Relaxed structures: Nb3Mo3PtAl

A uniaxial stress strained Nb3Mo3PtAl along [100]. Positive strain is tensile. The atoms and the rest of the lattice relaxed, so that the only stress is the imposed one.

Nb3Mo3PtAl (Pmm2), -1% uniaxial strain along [100], relaxed in PBEsol (Quantum ESPRESSO):
{"group": "Pmm2", "cell": {"a": 4.98, "b": 5.059, "c": 5.027}, "sites": [["Al", "1a", 0, 0, 0.0016], ["Mo", "1b", 0, 0.5, 0.2444], ["Mo", "2e", 0.2486, 0, 0.4981], ["Nb", "1b", 0, 0.5, 0.7464], ["Nb", "2h", 0.5, 0.2498, 0.005], ["Pt", "1d", 0.5, 0.5, 0.5015]]}

Nb3Mo3PtAl (Pmm2), -2% uniaxial strain along [100], relaxed in PBEsol (Quantum ESPRESSO):
{"group": "Pmm2", "cell": {"a": 4.929, "b": 5.071, "c": 5.042}, "sites": [["Al", "1a", 0, 0, 0.0015], ["Mo", "1b", 0, 0.5, 0.2439], ["Mo", "2e", 0.2482, 0, 0.4982], ["Nb", "1b", 0, 0.5, 0.7464], ["Nb", "2h", 0.5, 0.2502, 0.0052], ["Pt", "1d", 0.5, 0.5, 0.5015]]}

Nb3Mo3PtAl (Pmm2), -3% uniaxial strain along [100], relaxed in PBEsol (Quantum ESPRESSO):
{"group": "Pmm2", "cell": {"a": 4.879, "b": 5.083, "c": 5.057}, "sites": [["Al", "1a", 0, 0, 0.0015], ["Mo", "1b", 0, 0.5, 0.2435], ["Mo", "2e", 0.2478, 0, 0.4982], ["Nb", "1b", 0, 0.5, 0.7465], ["Nb", "2h", 0.5, 0.2506, 0.0053], ["Pt", "1d", 0.5, 0.5, 0.5015]]}

Nb3Mo3PtAl (Pmm2), -3% uniaxial strain along [100], other dimensions held, relaxed in PBEsol (Quantum ESPRESSO):
{"group": "Pmm2", "cell": {"a": 4.879, "b": 5.05, "c": 5.012}, "sites": [["Al", "1a", 0, 0, 0.0014], ["Mo", "1b", 0, 0.5, 0.2439], ["Mo", "2e", 0.2481, 0, 0.4983], ["Nb", "1b", 0, 0.5, 0.7467], ["Nb", "2h", 0.5, 0.2502, 0.0049], ["Pt", "1d", 0.5, 0.5, 0.5014]]}
